Computed properties of MoFeB2 (I41md)

This crystal was derived from MoCrB2 (I41md; itself made from CrB by substitution) by replacing Cr by Mn, then replacing Mn by Fe.

We optimised the atoms and lattice with plane-wave PBE in VASP, keeping the symmetry. We then ran r2SCAN (VASP) and LDA (Quantum ESPRESSO) on the result. For comparison we relaxed it with the machine-learned potential SevenNet-0.

Computing times, on virtual CPUs of a shared server
Method | k-points | One run
PBE (VASP) | 11×11×11 | not given
LDA (Quantum ESPRESSO) | 11×11×11 | 2.1 min on 8 CPUs
r2SCAN (VASP) | 11×11×11 | not given
SevenNet-0 | n/a | under 1 s on 1 CPU
One run is the wall time to compute the 8-atom cell from scratch, at fixed geometry with those k-points, plus any analysis of its bands, orbitals and charges, which differs between methods.

The density of states is a broadened average over interpolated bands, and can be 20% or more from the value at the Fermi level itself. The spins were started parallel, and another order may lie lower.

The crystal is tetragonal (I41md). Its primitive cell in extended XYZ format, in Å:
8
Lattice="0 -3.0449 0 -3.0449 0 0 1.5224 -1.5224 -8.0881" pbc="T T T"
B -1.522 -1.522 -6.536
B -1.522 -3.045 -2.492
B 0 -1.522 -5.52
B -1.522 -1.522 -1.476
Fe 0 -3.045 -0.917
Fe -1.522 -3.045 -4.961
Mo 0 -1.522 -3.204
Mo 0 -3.045 -7.248

Property | Method and value
Formation energy (eV/atom) | PBE gives −0.384, SevenNet-0 gives −0.480
Spin moment per atom (μB) | PBE gives 0.44, r2SCAN gives 0.52, LDA gives 0.42
Volume per atom (Å³) | PBE gives 9.37, SevenNet-0 gives 9.45
Bulk modulus (GPa) | SevenNet-0 gives 251
Density of states at E_F (states/eV per atom) | PBE gives 0.45, r2SCAN gives 0.38, LDA gives 0.54

It has no band gap in PBE, and the states at the Fermi level are mainly Fe d and Mo d.

At 0 K, SevenNet-0 finds no imaginary vibration in a supercell of 32 atoms.